TiAgZnAl (F-43m)

TiAgZnAl was built from TiPdZnAl (F-43m) by replacing Pd by Ag.

We optimised the atoms and lattice with plane-wave r2SCAN in our DFT code, keeping the symmetry. For comparison we relaxed it with the hybrid HSE06 (our DFT code).

Computing times, on virtual CPUs of a shared AMD EPYC server
Method | k-points | One run
r2SCAN (our DFT code) | 11×11×11 | 25 s on 1 CPU
OFR2 (VASP) | 11×11×11 | not given
r2SCAN+SOC (our DFT code) | 11×11×11 | 35 s on 1 CPU
HSE06 (our DFT code) | 9×9×9 | 27 s on 4 CPUs
HSE03+SOC (our DFT code) | 9×9×9 | 1.7 min on 12 CPUs
PBEsol+DMFT (w2dynamics) | 16×16×16 | not given
One run is the wall time to compute the 4-atom cell from scratch, at fixed geometry with those k-points, plus any analysis of its bands, orbitals and charges, which differs between methods. DMFT's k-points and times are for primitive cells, which can have fewer atoms, and one run covers its bands and all the iterations of its loop.

The plasma energy is the unscreened one, from the bands' slopes on the Fermi surface, which was sampled on a fine grid of its own, and not on the k-mesh. It is not the plasmon's energy, which is shifted by transitions between bands. Among metals that have been measured, Drude fits to optical data mostly come within 10% of such values for simple and noble metals. They are up to about 40% lower for transition metals and their compounds, and lower still for strongly correlated ones. The resistivity is only the part that phonons cause in a perfect, ordered crystal, by the Boltzmann equation with harmonic phonons and no thermal expansion. In tests, half of 74 compounds measured 1.1 to 2 times r2SCAN's value, or 1.2 to 2.1 times PBEsol's, in part from their defects. A quarter measured more, carbides often several times as much, and a few about a third less than was computed. HSE06 tends to make a metal's bands too wide and its moments too large, so a GGA is often nearer to measurement.

data_TiAgZnAl
_symmetry_space_group_name_H-M 'F-43m'
_symmetry_Int_Tables_number 216
_cell_length_a 6.311
_cell_length_b 6.311
_cell_length_c 6.311
_cell_angle_alpha 90
_cell_angle_beta 90
_cell_angle_gamma 90
loop_
_atom_site_label
_atom_site_fract_x
_atom_site_fract_y
_atom_site_fract_z
Al1 0 0 0.5
Ti1 0 0 0
Zn1 0.25 0.25 0.75
Ag1 0.25 0.25 0.25

At 0 K, r2SCAN finds no imaginary vibration in a supercell of 256 atoms, though the machine-learned potential SevenNet-l3i5 finds it unstable, with imaginary vibration in a supercell of 32 atoms (down to 38i cm⁻¹).

Formation energy (eV/atom): r2SCAN gives −0.079, HSE06 gives −0.031
Volume per atom (Å³): r2SCAN gives 15.71, HSE06 gives 15.87
Resistivity from phonons at 300 K (mean over directions), in μΩ cm: r2SCAN gives 43.6
Drude plasma energy (mean over directions), in eV: r2SCAN gives 3.64

It has no band gap in r2SCAN, and the states at the Fermi level are mainly Ti d. It has none in HSE06 or HSE03+SOC either. Dynamical mean-field theory (PBEsol+DMFT in w2dynamics; U = 3.7 eV and J = 0.57 eV on Ti d) describes the paramagnet at 600 K. Such results depend on U and J. The paramagnet is a Fermi liquid. It has a mass enhancement of 1.3 and no large unscreened d moment.